Relaxed structures: RuAs2

Hydrostatic pressure was applied to RuAs2. The atoms and the lattice relaxed at each pressure.

RuAs2 (Pnnm), at 4 GPa, relaxed in r2SCAN (VASP):
{"group": "Pnnm", "cell": {"a": 5.403, "b": 6.16, "c": 2.97}, "sites": [["As", "4g", 0.17, 0.3664, 0], ["Ru", "2a", 0, 0, 0]]}

RuAs2 (Pnnm), at 4 GPa, relaxed in PBE (CP2K):
{"group": "Pnnm", "cell": {"a": 5.471, "b": 6.212, "c": 2.98}, "sites": [["As", "4g", 0.1699, 0.3647, 0], ["Ru", "2a", 0, 0, 0]]}

RuAs2 (Pnnm), at 8 GPa, relaxed in PBEsol (VASP):
{"group": "Pnnm", "cell": {"a": 5.37, "b": 6.096, "c": 2.91}, "sites": [["As", "4g", 0.1692, 0.3645, 0], ["Ru", "2a", 0, 0, 0]]}

RuAs2 (Pnnm), at 8 GPa, relaxed in r2SCAN (VASP):
{"group": "Pnnm", "cell": {"a": 5.375, "b": 6.122, "c": 2.941}, "sites": [["As", "4g", 0.1693, 0.3663, 0], ["Ru", "2a", 0, 0, 0]]}

RuAs2 (Pnnm), at 8 GPa, relaxed in PBE (CP2K):
{"group": "Pnnm", "cell": {"a": 5.438, "b": 6.171, "c": 2.95}, "sites": [["As", "4g", 0.1691, 0.3646, 0], ["Ru", "2a", 0, 0, 0]]}

RuAs2 (Pnnm), at 16 GPa, relaxed in PBEsol (VASP):
{"group": "Pnnm", "cell": {"a": 5.317, "b": 6.034, "c": 2.863}, "sites": [["As", "4g", 0.1679, 0.3644, 0], ["Ru", "2a", 0, 0, 0]]}

RuAs2 (Pnnm), at 16 GPa, relaxed in PBE (GPAW):
{"group": "Pnnm", "cell": {"a": 5.361, "b": 6.087, "c": 2.894}, "sites": [["As", "4g", 0.1678, 0.3647, 0], ["Ru", "2a", 0, 0, 0]]}

RuAs2 (Pnnm), at 16 GPa, relaxed in r2SCAN (VASP):
{"group": "Pnnm", "cell": {"a": 5.323, "b": 6.057, "c": 2.892}, "sites": [["As", "4g", 0.1681, 0.366, 0], ["Ru", "2a", 0, 0, 0]]}
